Relaxed structures: MgMoO4

In MgMoO4, one Mg atom in 8 (site 2 of 2) was replaced by Co or Sn. All runs used one cell of 48 atoms, in which the atoms and the lattice relaxed.

Co substituting for Mg (site 2 of 2) in MgMoO4 (C2/m), 1 in 8, spin-polarized, relaxed in HSE06:
48
Lattice="3.1668 -4.6533 6.7247 3.1668 4.6533 6.7247 -10.294 0 0.0422" pbc="T T T"
O -8.923 0 0.273
Mo -2.978 0 0.649
Co -8.936 0 2.444
O -2.783 0 2.381
O -7.378 -1.34 2.685
O -7.378 1.34 2.685
Mo -6.141 -2.313 3.394
Mo -6.141 2.313 3.394
O -4.908 -1.339 4.104
O -4.908 1.339 4.104
Mg -3.343 0 4.334
O 0.812 0 4.375
O -6.954 -3.224 4.703
O -1.803 -1.427 4.685
O -1.803 1.427 4.685
O -6.954 3.224 4.703
Mo 1.002 0 6.106
O 1.849 -1.436 6.546
O -3.359 0 6.491
O 1.849 1.436 6.546
O -3.305 -3.217 6.562
O -3.305 3.217 6.562
Mg -1.98 -1.673 6.747
Mg -1.98 1.673 6.747
Mg -7.123 -2.981 6.766
Mg -7.123 2.981 6.766
O -0.658 -3.219 6.934
O -0.658 3.219 6.934
O -5.802 -1.434 6.952
O -0.598 0 7.005
O -5.802 1.434 6.952
Mo -4.957 0 7.394
O 2.992 -3.226 8.781
O -2.157 -1.431 8.808
O -2.157 1.431 8.808
O 2.992 3.226 8.781
O -4.767 0 9.126
Mg -0.62 0 9.157
O 0.947 -1.342 9.388
O 0.947 1.342 9.388
Mo 2.178 -2.317 10.098
Mo 2.178 2.317 10.098
O 3.409 -1.342 10.809
O 3.409 1.342 10.809
Mg 4.972 0 11.037
O -1.166 0 11.11
Mo -0.981 0 12.841
O 4.95 0 13.193

Co substituting for Mg (site 2 of 2) in MgMoO4 (C2/m), 1 in 8, spin-polarized, relaxed in PBEsol:
48
Lattice="3.1213 -4.6376 6.708 3.1213 4.6376 6.708 -10.2522 0 0.0922" pbc="T T T"
O -8.897 0 0.329
Mo -2.945 0 0.672
O -0.142 -1.391 2.055
O -0.142 1.391 2.055
O -2.732 0 2.42
Co -8.915 0 2.487
O -7.431 -1.324 2.71
O -7.431 1.324 2.71
Mo -6.165 -2.308 3.413
Mo -0.992 -2.3 3.376
Mo -6.165 2.308 3.413
Mo -0.992 2.3 3.376
O -4.921 -1.323 4.122
O -4.921 1.323 4.122
O 0.783 0 4.333
Mg -3.356 0 4.353
O -6.959 -3.219 4.749
O -1.821 -1.411 4.708
O -1.821 1.411 4.708
O -6.959 3.219 4.749
Mo 0.96 0 6.085
O 1.811 -1.446 6.54
O -3.36 0 6.496
O 1.811 1.446 6.54
O -3.322 -3.189 6.593
O -3.322 3.189 6.593
Mg -7.115 -2.98 6.805
Mg -2 -1.66 6.757
Mg -2 1.66 6.757
Mg -7.115 2.98 6.805
O -0.678 -3.193 6.936
O -0.678 3.193 6.936
O -5.804 -1.443 6.969
O -0.641 0 7.009
O -5.804 1.443 6.969
Mo -4.952 0 7.421
O -2.207 -1.423 8.801
O -2.207 1.423 8.801
O -4.768 0 9.17
Mg -0.664 0 9.154
O 0.896 -1.352 9.354
O 0.896 1.352 9.354
O 3.354 -1.341 10.808
O 3.354 1.341 10.808
Mg 4.897 0 11.02
O -1.229 0 11.099
Mo -1.047 0 12.847
O 4.889 0 13.167

Co substituting for Mg (site 2 of 2) in MgMoO4 (C2/m), 1 in 8, spin-polarized, relaxed in r2SCAN:
48
Lattice="3.1272 -4.6353 6.7056 3.1272 4.6353 6.7056 -10.2708 0 0.0918" pbc="T T T"
O -8.913 0 0.324
Mo -2.959 0 0.669
O -0.168 -1.407 2.045
O -0.168 1.407 2.045
O -2.753 0 2.415
Co -8.928 0 2.479
O -7.412 -1.335 2.709
O -7.412 1.335 2.709
Mo -6.155 -2.314 3.419
Mo -0.999 -2.31 3.376
Mo -6.155 2.314 3.419
Mo -0.999 2.31 3.376
O -4.91 -1.333 4.132
O -4.91 1.333 4.132
O 0.771 0 4.34
Mg -3.356 0 4.353
O -6.965 -3.218 4.749
O -1.823 -1.414 4.706
O -1.823 1.414 4.706
O -6.965 3.218 4.749
Mo 0.959 0 6.088
O 1.81 -1.447 6.535
O -3.371 0 6.497
O 1.81 1.447 6.535
O -3.332 -3.187 6.581
O -3.332 3.187 6.581
Mg -7.136 -2.976 6.798
Mg -2.007 -1.66 6.753
Mg -2.007 1.66 6.753
Mg -7.136 2.976 6.798
O -0.684 -3.19 6.932
O -0.684 3.19 6.932
O -5.816 -1.445 6.973
O -0.641 0 7.007
O -5.816 1.445 6.973
Mo -4.967 0 7.419
O -2.2 -1.421 8.798
O -2.2 1.421 8.798
Mg -0.665 0 9.149
O -4.774 0 9.166
O 0.888 -1.344 9.361
O 0.888 1.344 9.361
O 3.366 -1.342 10.801
O 3.366 1.342 10.801
Mg 4.91 0 11.015
O -1.24 0 11.09
Mo -1.051 0 12.836
O 4.889 0 13.159

Co substituting for Mg (site 2 of 2) in MgMoO4 (C2/m), 1 in 8, spin-polarized, relaxed in r2SCAN+rVV10:
48
Lattice="3.1009 -4.6137 6.6768 3.1009 4.6137 6.6768 -10.2348 0 0.115" pbc="T T T"
O -8.886 0 0.344
Mo -2.944 0 0.676
O -2.735 0 2.423
Co -8.903 0 2.486
O -7.398 -1.331 2.711
O -7.398 1.331 2.711
Mo -1.003 -2.293 3.367
Mo -1.003 2.293 3.367
O -4.896 -1.329 4.137
O -4.896 1.329 4.137
O 0.744 0 4.314
Mg -3.353 0 4.35
O -1.827 -1.405 4.701
O -1.827 1.405 4.701
O -6.951 -3.206 4.756
O -6.951 3.206 4.756
Mo 0.936 0 6.063
O 1.785 -1.447 6.51
O -3.372 0 6.483
O 1.785 1.447 6.51
O -3.339 -3.166 6.57
O -3.339 3.166 6.57
Mg -2.015 -1.649 6.736
Mg -2.015 1.649 6.736
Mg -7.127 -2.965 6.792
Mg -7.127 2.965 6.792
O -0.694 -3.168 6.91
O -0.694 3.168 6.91
O -5.81 -1.445 6.963
O -0.658 0 6.987
O -5.81 1.445 6.963
Mo -4.961 0 7.41
O 2.929 -3.216 8.71
O 2.929 3.216 8.71
O -2.212 -1.412 8.768
O -2.212 1.412 8.768
Mg -0.685 0 9.117
O -4.764 0 9.157
O 0.859 -1.341 9.321
O 0.859 1.341 9.321
Mo -3.04 -2.305 10.098
Mo -3.04 2.305 10.098
O 3.335 -1.338 10.765
O 3.335 1.338 10.765
O -1.273 0 11.048
Mg 4.868 0 10.972
Mo -1.081 0 12.795
O 4.845 0 13.105

Sn substituting for Mg (site 2 of 2) in MgMoO4 (C2/m), 1 in 8, relaxed in HSE06:
48
Lattice="3.2593 -4.7414 6.8301 3.2302 4.519 6.6909 -10.5078 0.0312 0.023" pbc="T T T"
O -9.147 0.015 0.154
Mo -3.058 -0.012 0.622
O -0.15 -1.418 2.066
O -2.959 -0.147 2.357
Sn -9.029 0.195 2.592
O -7.615 -1.497 2.686
O -6.692 0.999 2.689
Mo -0.981 -2.342 3.393
Mo -5.892 2.3 3.436
Mo -6.305 -2.325 3.465
O -5.193 -1.22 4.192
O -4.565 1.587 4.288
Mg -3.386 -0.077 4.361
O 0.674 -0.555 4.543
O -7.077 3.069 4.57
O -1.91 -1.55 4.721
O -1.796 1.318 4.693
O -7.119 -3.254 4.766
Mo 0.974 -0.152 6.219
O 1.794 1.364 6.313
O -3.455 -0.087 6.539
O -3.41 3.169 6.501
O -3.402 -3.238 6.681
Mg -2.076 1.608 6.742
Mg -7.299 2.842 6.653
Mg 3.165 -3.084 6.794
Mg -2.009 -1.765 6.825
O 1.938 -1.441 6.822
O -0.728 3.137 6.79
O -6.024 1.223 6.907
O -0.622 -3.288 7.041
O -5.879 -1.638 7.082
O -0.625 -0.074 7.086
Mo -5.08 -0.137 7.402
O 2.587 -3.283 8.774
O -2.049 -1.467 8.878
O -2.159 1.383 8.853
O -4.846 -0.04 9.121
Mg -0.612 -0.004 9.214
O 1.028 1.278 9.257
O 0.885 -1.277 9.743
Mo 2.115 -2.381 10.217
O 3.412 1.095 10.746
O 3.567 -1.61 10.776
Mg 5.096 -0.272 11.042
O -1.221 -0.055 11.151
Mo -1.008 -0.144 12.881
O 5.03 -0.263 13.209

Sn substituting for Mg (site 2 of 2) in MgMoO4 (C2/m), 1 in 8, relaxed in PBEsol:
48
Lattice="3.1848 -4.7567 6.79 3.1491 4.4729 6.613 -10.4611 0.0401 0.1215" pbc="T T T"
O -9.111 0.044 0.303
Mo -3.005 0.007 0.658
O -2.958 -0.237 2.4
O -7.643 -1.483 2.726
Sn -9.031 0.224 2.692
O -6.751 1.009 2.683
Mo -0.987 -2.337 3.394
Mo -6.338 -2.334 3.52
Mo -5.908 2.304 3.45
O -5.243 -1.203 4.271
O -4.568 1.562 4.282
Mg -3.419 -0.118 4.377
O 0.586 -0.682 4.515
O -7.091 3.063 4.606
O -1.967 -1.594 4.737
O -1.807 1.258 4.698
O -7.145 -3.243 4.858
Mo 0.897 -0.18 6.182
O 1.681 1.373 6.177
O -3.48 -0.106 6.532
O -3.486 3.082 6.509
O -3.395 -3.272 6.694
Mg -2.108 1.58 6.734
Mg -7.336 2.811 6.676
O -0.81 3.159 6.67
Mg 3.092 -3.097 6.765
Mg -2.042 -1.778 6.81
O 1.927 -1.407 6.844
O -6.091 1.167 6.873
O -0.608 -3.236 7.08
O -0.704 -0.095 7.069
O -5.863 -1.707 7.185
Mo -5.097 -0.156 7.419
O 2.399 -3.353 8.692
O 2.992 3.045 8.651
O -2.147 -1.473 8.84
O -2.209 1.372 8.826
O -4.839 0.033 9.145
O 0.948 1.224 9.148
Mg -0.701 -0.024 9.194
O 0.766 -1.295 9.765
Mo 2.004 -2.438 10.171
O 3.508 -1.693 10.666
O 3.313 1.011 10.666
Mg 4.979 -0.307 10.944
O -1.392 -0.136 11.114
Mo -1.14 -0.216 12.856
O 4.915 -0.334 13.088

Sn substituting for Mg (site 2 of 2) in MgMoO4 (C2/m), 1 in 8, relaxed in r2SCAN:
48
Lattice="3.1796 -4.7571 6.7824 3.1473 4.4623 6.5963 -10.4577 0.0362 0.125" pbc="T T T"
O -9.102 0.038 0.312
Mo -2.998 0.009 0.662
O -2.972 -0.264 2.401
O -7.664 -1.494 2.735
Sn -9.025 0.2 2.703
O -6.712 0.968 2.664
Mo -5.899 2.275 3.434
Mo -6.345 -2.332 3.525
O -5.255 -1.204 4.282
O -4.552 1.557 4.271
Mg -3.415 -0.127 4.375
O 0.611 -0.699 4.525
O -7.086 3.033 4.587
O -1.967 -1.61 4.728
O -1.798 1.244 4.689
O -7.154 -3.245 4.858
Mo 0.904 -0.173 6.186
O 1.665 1.39 6.164
O -3.482 -0.114 6.521
O -3.486 3.076 6.484
O -0.812 3.165 6.642
O -3.385 -3.269 6.697
Mg -2.105 1.579 6.717
Mg -7.331 2.8 6.658
Mg 3.082 -3.097 6.761
Mg -2.035 -1.779 6.803
O 1.951 -1.377 6.859
O -6.102 1.145 6.86
O -0.591 -3.225 7.084
O -0.705 -0.099 7.062
O -5.854 -1.732 7.179
Mo -5.101 -0.175 7.406
O 2.995 3.037 8.637
O 2.336 -3.352 8.662
O -2.152 -1.479 8.83
O -2.217 1.375 8.809
O -4.842 0.015 9.13
O 0.942 1.21 9.107
Mg -0.714 -0.028 9.18
O 0.739 -1.298 9.778
Mo 2.154 2.111 9.978
Mo 1.985 -2.442 10.151
O 3.495 -1.698 10.622
O 3.303 0.991 10.638
Mg 4.972 -0.33 10.92
O -1.4 -0.107 11.1
Mo -1.138 -0.216 12.838
O 4.91 -0.352 13.056

Sn substituting for Mg (site 2 of 2) in MgMoO4 (C2/m), 1 in 8, relaxed in r2SCAN+rVV10:
48
Lattice="3.111 -4.7634 6.7243 3.0767 4.4051 6.4968 -10.3839 0.0395 0.1975" pbc="T T T"
O -9.035 0.056 0.423
Mo -2.951 0.032 0.68
O -2.994 -0.347 2.402
O -6.717 0.944 2.633
O -7.657 -1.491 2.764
Sn -8.988 0.2 2.785
Mo -5.888 2.245 3.41
Mo -6.347 -2.341 3.559
O -4.532 1.524 4.228
O -5.282 -1.201 4.333
Mg -3.425 -0.168 4.356
O 0.598 -0.805 4.525
O -7.067 2.99 4.572
O -1.998 -1.658 4.696
O -1.785 1.184 4.658
O -7.154 -3.227 4.911
O 1.573 1.391 6.046
Mo 0.866 -0.193 6.16
O -3.534 2.999 6.441
O -3.491 -0.137 6.478
O -0.871 3.189 6.491
Mg -7.325 2.758 6.632
O -3.356 -3.298 6.668
Mg 3.009 -3.095 6.722
Mg -2.111 1.558 6.669
Mg -2.046 -1.792 6.75
O -6.126 1.08 6.806
O 1.963 -1.317 6.891
O -0.754 -0.128 7.014
O -0.571 -3.179 7.075
O -5.81 -1.789 7.219
Mo -5.096 -0.205 7.377
O 2.119 -3.393 8.55
O 2.911 2.975 8.52
O -2.245 1.359 8.746
O -2.224 -1.502 8.759
O 0.881 1.132 8.944
Mg -0.788 -0.061 9.121
O -4.816 0.045 9.094
O 0.638 -1.311 9.796
Mo 2.071 2.033 9.848
Mo 1.884 -2.482 10.066
O 3.428 -1.766 10.451
O 3.209 0.899 10.502
Mg 4.869 -0.38 10.784
O -1.533 -0.162 11.023
Mo -1.227 -0.28 12.755
O 4.799 -0.425 12.889
